Relaxed structures: Cs4BaBr6

A uniaxial stress strained Cs4BaBr6 along [11-20]. Positive strain is tensile. The atoms and the rest of the lattice relaxed, so that the only stress is the imposed one.

Cs4BaBr6 (R-3c), relaxed in PBEsol (SIESTA):
{"group": "R-3c", "cell": {"a": 13.501, "c": 17.196}, "sites": [["Ba", "6b", 0, 0, 0], ["Br", "36f", 0.0321, 0.2022, 0.3934], ["Cs", "6a", 0, 0, 0.25], ["Cs", "18e", 0, 0.3782, 0.25]]}

Cs4BaBr6 (R-3c), +1.2% uniaxial strain along [11-20], relaxed in PBE (Quantum ESPRESSO):
{"group": "C2/c", "cell": {"a": 14.377, "b": 14.472, "c": 10.125, "beta": 90.87}, "sites": [["Ba", "4d", 0.25, 0.25, 0.5], ["Br", "8f", 0.0622, 0.138, 0.441], ["Br", "8f", 0.1304, 0.4284, 0.5771], ["Br", "8f", 0.2433, 0.1824, 0.8005], ["Cs", "4e", 0, 0.2498, 0.75], ["Cs", "4e", 0, 0.3807, 0.25], ["Cs", "8f", 0.1854, 0.0642, 0.1207]]}

Cs4BaBr6 (R-3c), +1.2% uniaxial strain along [11-20], relaxed in PBEsol (SIESTA):
{"group": "C2/c", "cell": {"a": 13.814, "b": 13.661, "c": 9.641, "beta": 92.18}, "sites": [["Ba", "4d", 0.25, 0.25, 0.5], ["Br", "8f", 0.058, 0.1335, 0.4372], ["Br", "8f", 0.128, 0.4353, 0.5755], ["Br", "8f", 0.2454, 0.1818, 0.81], ["Cs", "4e", 0, 0.2508, 0.75], ["Cs", "4e", 0, 0.3722, 0.25], ["Cs", "8f", 0.189, 0.0606, 0.1281]]}

Cs4BaBr6 (R-3c), +2.4% uniaxial strain along [11-20], relaxed in PBE (Quantum ESPRESSO):
{"group": "C2/c", "cell": {"a": 14.327, "b": 14.644, "c": 10.092, "beta": 91.0}, "sites": [["Ba", "4d", 0.25, 0.25, 0.5], ["Br", "8f", 0.0623, 0.1378, 0.4419], ["Br", "8f", 0.1307, 0.4269, 0.5782], ["Br", "8f", 0.2445, 0.1826, 0.8013], ["Cs", "4e", 0, 0.2495, 0.75], ["Cs", "4e", 0, 0.3826, 0.25], ["Cs", "8f", 0.1853, 0.0638, 0.1203]]}

Cs4BaBr6 (R-3c), +2.4% uniaxial strain along [11-20], relaxed in PBEsol (SIESTA):
{"group": "C2/c", "cell": {"a": 13.768, "b": 13.823, "c": 9.609, "beta": 92.19}, "sites": [["Ba", "4d", 0.25, 0.25, 0.5], ["Br", "8f", 0.0583, 0.1336, 0.4381], ["Br", "8f", 0.1284, 0.4339, 0.5763], ["Br", "8f", 0.2462, 0.182, 0.8107], ["Cs", "4e", 0, 0.2509, 0.75], ["Cs", "4e", 0, 0.3738, 0.25], ["Cs", "8f", 0.1886, 0.0596, 0.128]]}

Cs4BaBr6 (R-3c), +3.6% uniaxial strain along [11-20], relaxed in PBE (Quantum ESPRESSO):
{"group": "C2/c", "cell": {"a": 14.279, "b": 14.816, "c": 10.06, "beta": 91.13}, "sites": [["Ba", "4d", 0.25, 0.25, 0.5], ["Br", "8f", 0.0624, 0.1375, 0.4428], ["Br", "8f", 0.131, 0.4255, 0.5794], ["Br", "8f", 0.2456, 0.1826, 0.8019], ["Cs", "4e", 0, 0.2492, 0.75], ["Cs", "4e", 0, 0.3846, 0.25], ["Cs", "8f", 0.1851, 0.0635, 0.12]]}

Cs4BaBr6 (R-3c), +3.6% uniaxial strain along [11-20], relaxed in PBEsol (SIESTA):
{"group": "C2/c", "cell": {"a": 13.721, "b": 13.985, "c": 9.576, "beta": 92.24}, "sites": [["Ba", "4d", 0.25, 0.25, 0.5], ["Br", "8f", 0.0583, 0.1337, 0.4387], ["Br", "8f", 0.1289, 0.4327, 0.5774], ["Br", "8f", 0.247, 0.1821, 0.8116], ["Cs", "4e", 0, 0.251, 0.75], ["Cs", "4e", 0, 0.3752, 0.25], ["Cs", "8f", 0.1883, 0.0591, 0.1275]]}

Cs4BaBr6 (R-3c), +3.6% uniaxial strain along [11-20], other dimensions held, relaxed in PBE (Quantum ESPRESSO):
{"group": "C2/c", "cell": {"a": 14.429, "b": 14.816, "c": 10.158, "beta": 90.72}, "sites": [["Ba", "4d", 0.25, 0.25, 0.5], ["Br", "8f", 0.0634, 0.1383, 0.4429], ["Br", "8f", 0.1311, 0.4253, 0.5785], ["Br", "8f", 0.2444, 0.1829, 0.7999], ["Cs", "4e", 0, 0.2492, 0.75], ["Cs", "4e", 0, 0.385, 0.25], ["Cs", "8f", 0.1843, 0.0648, 0.1187]]}

Cs4BaBr6 (R-3c), +3.6% uniaxial strain along [11-20], other dimensions held, relaxed in PBEsol (SIESTA):
{"group": "C2/c", "cell": {"a": 13.861, "b": 13.985, "c": 9.674, "beta": 92.12}, "sites": [["Ba", "4d", 0.25, 0.25, 0.5], ["Br", "8f", 0.0591, 0.1347, 0.4384], ["Br", "8f", 0.1293, 0.4322, 0.5775], ["Br", "8f", 0.2461, 0.1816, 0.8089], ["Cs", "4e", 0, 0.2504, 0.75], ["Cs", "4e", 0, 0.3757, 0.25], ["Cs", "8f", 0.1879, 0.0603, 0.1264]]}
